Relaxed structures: InGa3O6

The amount of N in InGa3O6 was varied, by putting it in place of one O atom (site 1 of 6) in cells of 30, 20 and 10 atoms. In each cell the atoms and the lattice relaxed.

N substituting for O (site 1 of 6) in InGa3O6 (Cm), 5.56% N, spin-polarized, relaxed in PBEsol (VASP):
30
Lattice="-5.6765 4.7475 0.3515 5.6762 4.7472 -0.3512 1.5882 -3.1651 -6.493" pbc="T T T"
O 3.311 -0.014 -5.56
Ga 5.705 1.582 -5.631
O 3.307 3.179 -5.557
Ga 0.024 -0.021 -5.295
Ga 0.021 3.183 -5.293
O -2.426 1.582 -5.217
N 0.965 1.582 -4.969
O 0.938 -1.594 -4.925
O 0.934 4.757 -4.923
Ga 2.82 1.581 -4.507
Ga 2.794 4.752 -4.522
Ga -2.881 3.16 -4.173
O 4.777 1.58 -3.886
O -0.894 0.016 -3.54
O -0.895 3.152 -3.534
O 2.775 3.192 -3.102
O 2.748 6.322 -3.108
Ga 4.653 3.178 -2.799
O -2.901 4.73 -2.751
Ga -1.059 1.583 -2.405
Ga -1.027 4.736 -2.441
O 0.468 1.584 -1.462
O 0.427 4.744 -1.384
O 0.458 7.914 -1.442
In 1.862 3.167 -1.159
In 1.846 6.329 -1.155
In -3.812 4.746 -0.808
O 3.416 4.759 -0.835
O -2.262 3.137 -0.507
O -2.273 6.344 -0.5

N substituting for O (site 1 of 6) in InGa3O6 (Cm), 16.7% N, spin-polarized, relaxed in PBEsol (VASP) (doubtful):
10
Lattice="0 -3.1219 0 -5.6601 -1.5609 0.1742 1.396 0 -6.27" pbc="T T T"
Ga -0.169 -3.122 -5.196
O -2.203 -1.561 -5.165
N 0.886 -1.561 -4.967
Ga -2.959 -3.122 -4.117
O -1.002 -3.122 -3.342
O -3.137 -1.561 -2.83
Ga -1.273 -1.561 -2.147
O -5.35 -3.122 -1.015
In -3.968 -1.561 -0.915
O -2.147 -3.122 -0.784
